Relaxed structures: Ti3Co3Ge2Si

In Ti3Co3Ge2Si, one Ge atom in 6 (next to 3 Co and 6 Ti) was replaced by Al, As or Sb. All runs used one cell of 27 atoms, in which the atoms and the lattice relaxed.

Al substituting for Ge (next to 3 Co and 6 Ti) in Ti3Co3Ge2Si (P3), 1 in 6, relaxed in PBEsol:
{"group": "R3", "cell": {"a": 10.436, "c": 11.24}, "sites": [["Al", "3a", 0, 0, 0.6673], ["Co", "9b", 0.161, 0.4085, 0.3341], ["Co", "9b", 0.1618, 0.41, 0.6681], ["Co", "9b", 0.1646, 0.4096, 0.9987], ["Ge", "3a", 0, 0, 0.0006], ["Ge", "3a", 0, 0, 0.3313], ["Ge", "9b", 0.0005, 0.331, 0.5003], ["Si", "9b", 0.0008, 0.6707, 0.6665], ["Ti", "9b", 0.0381, 0.8494, 0.4969], ["Ti", "9b", 0.0413, 0.8504, 0.166], ["Ti", "9b", 0.0424, 0.851, 0.8363]]}

As substituting for Ge (next to 3 Co and 6 Ti) in Ti3Co3Ge2Si (P3), 1 in 6, relaxed in PBEsol:
{"group": "R3", "cell": {"a": 10.446, "c": 11.156}, "sites": [["As", "3a", 0, 0, 0.6665], ["Co", "9b", 0.1629, 0.4105, 0.0007], ["Co", "9b", 0.1634, 0.4103, 0.6657], ["Co", "9b", 0.1644, 0.4129, 0.3334], ["Ge", "3a", 0, 0, 0.0001], ["Ge", "3a", 0, 0, 0.3336], ["Ge", "9b", 0.0015, 0.3344, 0.8333], ["Si", "9b", 0.0005, 0.6669, 0], ["Ti", "9b", 0.0425, 0.8515, 0.1668], ["Ti", "9b", 0.044, 0.8525, 0.8335], ["Ti", "9b", 0.0451, 0.8527, 0.4999]]}

Sb substituting for Ge (next to 3 Co and 6 Ti) in Ti3Co3Ge2Si (P3), 1 in 6, relaxed in PBEsol:
{"group": "R3", "cell": {"a": 10.534, "c": 11.215}, "sites": [["Co", "9b", 0.1564, 0.4007, 0.6679], ["Co", "9b", 0.1619, 0.4123, 0.9973], ["Co", "9b", 0.1682, 0.4094, 0.3349], ["Ge", "3a", 0, 0, 0.3383], ["Ge", "3a", 0, 0, 0.6639], ["Ge", "9b", 0.0009, 0.3282, 0.4999], ["Sb", "3a", 0, 0, 0.9981], ["Si", "9b", 0.0042, 0.6765, 0.9998], ["Ti", "9b", 0.0396, 0.8466, 0.5013], ["Ti", "9b", 0.0485, 0.8533, 0.1768], ["Ti", "9b", 0.0506, 0.8511, 0.822]]}

Sb substituting for Ge (next to 3 Co and 6 Ti) in Ti3Co3Ge2Si (P3), 1 in 6, relaxed in r2SCAN:
{"group": "R3", "cell": {"a": 10.567, "c": 11.301}, "sites": [["Co", "9b", 0.1565, 0.4004, 0.3347], ["Co", "9b", 0.1622, 0.4121, 0.6642], ["Co", "9b", 0.1683, 0.4091, 0.0013], ["Ge", "3a", 0, 0, 0.0048], ["Ge", "3a", 0, 0, 0.3304], ["Ge", "9b", 0.0012, 0.3287, 0.1667], ["Sb", "3a", 0, 0, 0.6649], ["Si", "9b", 0.004, 0.6764, 0.6664], ["Ti", "9b", 0.0389, 0.8459, 0.1678], ["Ti", "9b", 0.0478, 0.8526, 0.8436], ["Ti", "9b", 0.0493, 0.8501, 0.4885]]}
